Relaxed structures: InP

Biaxial strain was applied to InP in the (110) plane. Positive strain is tensile. The atoms and the rest of the lattice relaxed, so that the only stress is the imposed one.

InP (F-43m), relaxed in r2SCAN0 (VASP):
{"group": "F-43m", "cell": {"a": 5.869}, "sites": [["In", "4a", 0, 0, 0], ["P", "4c", 0.25, 0.25, 0.25]]}

InP (F-43m), -2% biaxial strain in the (110) plane, relaxed in HSE06 (our DFT code):
{"group": "Imm2", "cell": {"a": 4.09, "b": 4.234, "c": 5.784}, "sites": [["In", "2a", 0, 0, 0.0031], ["P", "2b", 0, 0.5, 0.2469]]}

InP (F-43m), -2% biaxial strain in the (110) plane, relaxed in r2SCAN (our DFT code):
{"group": "Imm2", "cell": {"a": 4.093, "b": 4.239, "c": 5.789}, "sites": [["In", "2a", 0, 0, 0.9968], ["P", "2b", 0, 0.5, 0.7532]]}

InP (F-43m), -2% biaxial strain in the (110) plane, relaxed in LDA+SOC (our DFT code):
{"group": "Imm2", "cell": {"a": 4.036, "b": 4.183, "c": 5.708}, "sites": [["In", "2a", 0, 0, 0.0034], ["P", "2b", 0, 0.5, 0.2466]]}

InP (F-43m), -2% biaxial strain in the (110) plane, relaxed in r2SCAN0 (VASP):
{"group": "Imm2", "cell": {"a": 4.066, "b": 4.211, "c": 5.751}, "sites": [["In", "2a", 0, 0, 0.9968], ["P", "2b", 0, 0.5, 0.7532]]}

InP (F-43m), -2% biaxial strain in the (110) plane, relaxed in LDA (CP2K):
{"group": "Imm2", "cell": {"a": 4.047, "b": 4.194, "c": 5.724}, "sites": [["In", "2a", 0, 0, 0.9967], ["P", "2b", 0, 0.5, 0.7533]]}

InP (F-43m), -1% biaxial strain in the (110) plane, relaxed in HSE06 (our DFT code):
{"group": "Imm2", "cell": {"a": 4.131, "b": 4.202, "c": 5.843}, "sites": [["In", "2a", 0, 0, 0.0015], ["P", "2b", 0, 0.5, 0.2485]]}

InP (F-43m), -1% biaxial strain in the (110) plane, relaxed in r2SCAN (our DFT code):
{"group": "Imm2", "cell": {"a": 4.135, "b": 4.206, "c": 5.848}, "sites": [["In", "2a", 0, 0, 0.9985], ["P", "2b", 0, 0.5, 0.7515]]}

InP (F-43m), -1% biaxial strain in the (110) plane, relaxed in LDA+SOC (our DFT code):
{"group": "Imm2", "cell": {"a": 4.078, "b": 4.149, "c": 5.766}, "sites": [["In", "2a", 0, 0, 0.9984], ["P", "2b", 0, 0.5, 0.7516]]}

InP (F-43m), -1% biaxial strain in the (110) plane, relaxed in r2SCAN0 (VASP):
{"group": "Imm2", "cell": {"a": 4.108, "b": 4.179, "c": 5.809}, "sites": [["In", "2a", 0, 0, 0.9985], ["P", "2b", 0, 0.5, 0.7515]]}

InP (F-43m), -1% biaxial strain in the (110) plane, relaxed in LDA (CP2K):
{"group": "Imm2", "cell": {"a": 4.089, "b": 4.161, "c": 5.782}, "sites": [["In", "2a", 0, 0, 0.0016], ["P", "2b", 0, 0.5, 0.2484]]}

InP (F-43m), +1% biaxial strain in the (110) plane, relaxed in HSE06 (our DFT code):
{"group": "Imm2", "cell": {"a": 4.146, "b": 4.215, "c": 5.961}, "sites": [["In", "2a", 0, 0, 0.9987], ["P", "2b", 0, 0.5, 0.7513]]}

InP (F-43m), +1% biaxial strain in the (110) plane, relaxed in r2SCAN (our DFT code):
{"group": "Imm2", "cell": {"a": 4.149, "b": 4.219, "c": 5.966}, "sites": [["In", "2a", 0, 0, 0.9987], ["P", "2b", 0, 0.5, 0.7513]]}

InP (F-43m), +1% biaxial strain in the (110) plane, relaxed in LDA+SOC (our DFT code):
{"group": "Imm2", "cell": {"a": 4.09, "b": 4.16, "c": 5.883}, "sites": [["In", "2a", 0, 0, 0.9986], ["P", "2b", 0, 0.5, 0.7514]]}

InP (F-43m), +1% biaxial strain in the (110) plane, relaxed in r2SCAN0 (VASP):
{"group": "Imm2", "cell": {"a": 4.122, "b": 4.191, "c": 5.927}, "sites": [["In", "2a", 0, 0, 0.9987], ["P", "2b", 0, 0.5, 0.7513]]}

InP (F-43m), +1% biaxial strain in the (110) plane, relaxed in LDA (CP2K):
{"group": "Imm2", "cell": {"a": 4.101, "b": 4.171, "c": 5.899}, "sites": [["In", "2a", 0, 0, 0.9986], ["P", "2b", 0, 0.5, 0.7514]]}

InP (F-43m), +2% biaxial strain in the (110) plane, relaxed in HSE06 (our DFT code):
{"group": "Imm2", "cell": {"a": 4.121, "b": 4.256, "c": 6.02}, "sites": [["In", "2a", 0, 0, 0.9976], ["P", "2b", 0, 0.5, 0.7524]]}

InP (F-43m), +2% biaxial strain in the (110) plane, relaxed in r2SCAN (our DFT code):
{"group": "Imm2", "cell": {"a": 4.124, "b": 4.26, "c": 6.025}, "sites": [["In", "2a", 0, 0, 0.9976], ["P", "2b", 0, 0.5, 0.7524]]}

InP (F-43m), +2% biaxial strain in the (110) plane, relaxed in LDA+SOC (our DFT code):
{"group": "Imm2", "cell": {"a": 4.063, "b": 4.201, "c": 5.941}, "sites": [["In", "2a", 0, 0, 0.9974], ["P", "2b", 0, 0.5, 0.7526]]}

InP (F-43m), +2% biaxial strain in the (110) plane, relaxed in r2SCAN0 (VASP):
{"group": "Imm2", "cell": {"a": 4.098, "b": 4.232, "c": 5.985}, "sites": [["In", "2a", 0, 0, 0.0024], ["P", "2b", 0, 0.5, 0.2476]]}

InP (F-43m), +2% biaxial strain in the (110) plane, relaxed in LDA (CP2K):
{"group": "Imm2", "cell": {"a": 4.075, "b": 4.212, "c": 5.957}, "sites": [["In", "2a", 0, 0, 0.9974], ["P", "2b", 0, 0.5, 0.7526]]}

InP (F-43m), +2% biaxial strain in the (110) plane, other dimensions held, relaxed in HSE06 (our DFT code):
{"group": "Imm2", "cell": {"a": 4.173, "b": 4.256, "c": 6.02}, "sites": [["In", "2a", 0, 0, 0.9986], ["P", "2b", 0, 0.5, 0.7514]]}

InP (F-43m), +2% biaxial strain in the (110) plane, other dimensions held, relaxed in r2SCAN (our DFT code):
{"group": "Imm2", "cell": {"a": 4.177, "b": 4.26, "c": 6.025}, "sites": [["In", "2a", 0, 0, 0.9986], ["P", "2b", 0, 0.5, 0.7514]]}

InP (F-43m), +2% biaxial strain in the (110) plane, other dimensions held, relaxed in LDA+SOC (our DFT code):
{"group": "Imm2", "cell": {"a": 4.119, "b": 4.201, "c": 5.941}, "sites": [["In", "2a", 0, 0, 0.9985], ["P", "2b", 0, 0.5, 0.7515]]}

InP (F-43m), +2% biaxial strain in the (110) plane, other dimensions held, relaxed in r2SCAN0 (VASP):
{"group": "Imm2", "cell": {"a": 4.149, "b": 4.232, "c": 5.985}, "sites": [["In", "2a", 0, 0, 0.0014], ["P", "2b", 0, 0.5, 0.2486]]}

InP (F-43m), +2% biaxial strain in the (110) plane, other dimensions held, relaxed in LDA (CP2K):
{"group": "Imm2", "cell": {"a": 4.13, "b": 4.212, "c": 5.957}, "sites": [["In", "2a", 0, 0, 0.9985], ["P", "2b", 0, 0.5, 0.7515]]}
